Relaxed structures: Ba2Ni2As2N

In Ba2Ni2As2N, a fraction x of the Ni atoms was replaced by Mn. Every composition used one cell of 14 atoms with 4 of these sites, and the atoms and the lattice relaxed.

Ba2Ni2As2N (P-1), relaxed in r2SCAN:
{"group": "P-1", "cell": {"a": 4.081, "b": 6.291, "c": 6.623, "alpha": 69.96, "beta": 72.06, "gamma": 71.15}, "sites": [["As", "2i", 0.2053, 0.3746, 0.2168], ["Ba", "2i", 0.4478, 0.8015, 0.302], ["N", "1a", 0, 0, 0], ["Ni", "2i", 0.1708, 0.7299, 0.9261]]}

Ba2Ni2As2N (P-1), relaxed in PBEsol:
{"group": "P-1", "cell": {"a": 4.051, "b": 6.24, "c": 6.482, "alpha": 97.96, "beta": 108.19, "gamma": 108.85}, "sites": [["As", "2i", 0.422, 0.6221, 0.2191], ["Ba", "2i", 0.2503, 0.8024, 0.6971], ["N", "1a", 0, 0, 0], ["Ni", "2i", 0.0939, 0.269, 0.9217]]}

Ba4MnNi3As4N2 (P1), spin-polarized, relaxed in PBEsol:
14
Lattice="5.7594 -2.004 0.0102 1.5978 2.0287 6.0907 -0.0171 -8.0653 -0.0124" pbc="T T T"
N 0.151 -8.023 -0.003
N 5.686 -6.061 0.062
Mn 1.795 -8.044 0.325
Ni 1.653 -4.039 0.475
As 2.457 -6.071 1.426
As 2.484 -1.969 1.362
Ba 5.059 -4.034 1.81
Ba 5.092 -8.055 1.895
Ba 2.241 -3.937 4.188
Ba 2.21 -0.065 4.241
As 4.819 -6.056 4.561
As 4.842 -1.978 4.815
Ni 5.55 -4.103 5.681
Ni 5.736 0.091 5.683

Ba2MnNiAs2N (P1), spin-polarized, relaxed in r2SCAN (doubtful):
14
Lattice="5.8852 -2.0747 0.079 1.6969 2.0735 6.3281 0.0023 -8.2924 -0.0012" pbc="T T T"
N 0.027 -8.292 0.001
N 0.025 -4.146 0.002
Mn 1.778 -8.291 0.423
Mn 1.777 -4.145 0.424
As 2.551 -6.219 1.554
As 2.55 -2.072 1.555
Ba 5.188 -8.294 1.986
Ba 5.186 -4.148 1.986
Ba 2.333 -4.146 4.411
Ba 2.332 0 4.412
As 5.042 -6.221 4.865
As 5.041 -2.075 4.866
Ni 5.841 -4.15 5.975
Ni 5.84 -0.004 5.975

Ba2MnNiAs2N (P1), spin-polarized, relaxed in PBEsol:
14
Lattice="5.6972 -2.0253 0.0209 1.5833 2.0265 6.1679 -0.0024 -8.1079 0.0011" pbc="T T T"
N 0.082 -8.108 0.055
N 0.083 -4.054 0.054
Mn 1.736 -8.109 0.399
Mn 1.737 -4.055 0.398
As 2.432 -6.081 1.444
As 2.433 -2.027 1.443
Ba 5.008 -8.107 1.921
Ba 5.009 -4.053 1.92
Ba 2.203 -4.054 4.252
Ba 2.204 0 4.251
As 4.784 -6.079 4.717
As 4.785 -2.025 4.717
Ni 5.583 -4.051 5.786
Ni 5.584 0.003 5.786

Ba4Mn3NiAs4N2 (P1), spin-polarized, relaxed in PBEsol (doubtful):
14
Lattice="5.6863 -2.0156 0.0176 1.5786 2.0153 6.2282 -0.0109 -8.0918 0.0121" pbc="T T T"
N 0.111 -8.054 0.027
N 5.639 -6.084 0.046
Mn 1.756 -8.055 0.385
Mn 1.704 -4.115 0.407
As 2.436 -2.003 1.397
As 2.462 -6.112 1.582
Ba 5.017 -4.015 1.904
Ba 5.024 -8.11 1.98
Ba 2.174 -4.025 4.264
Ba 2.233 -0.04 4.342
As 4.778 -6.051 4.745
As 4.797 -2.023 4.781
Ni 5.611 0.04 5.832
Mn 5.451 -4.058 5.893

Ba2Mn2As2N (C2/m), relaxed in r2SCAN:
{"group": "C2/m", "cell": {"a": 11.268, "b": 4.028, "c": 7.624, "beta": 122.89}, "sites": [["As", "4i", 0.2041, 0, 0.7745], ["Ba", "4i", 0.0572, 0.5, 0.3136], ["Mn", "4i", 0.1738, 0, 0.0562], ["N", "2a", 0, 0, 0]]}

Ba2Mn2As2N (C2/m), relaxed in PBEsol:
{"group": "C2/m", "cell": {"a": 11.156, "b": 3.987, "c": 7.526, "beta": 123.42}, "sites": [["As", "4i", 0.2011, 0, 0.7695], ["Ba", "4i", 0.0584, 0.5, 0.3146], ["Mn", "4i", 0.1754, 0, 0.0573], ["N", "2a", 0, 0, 0]]}
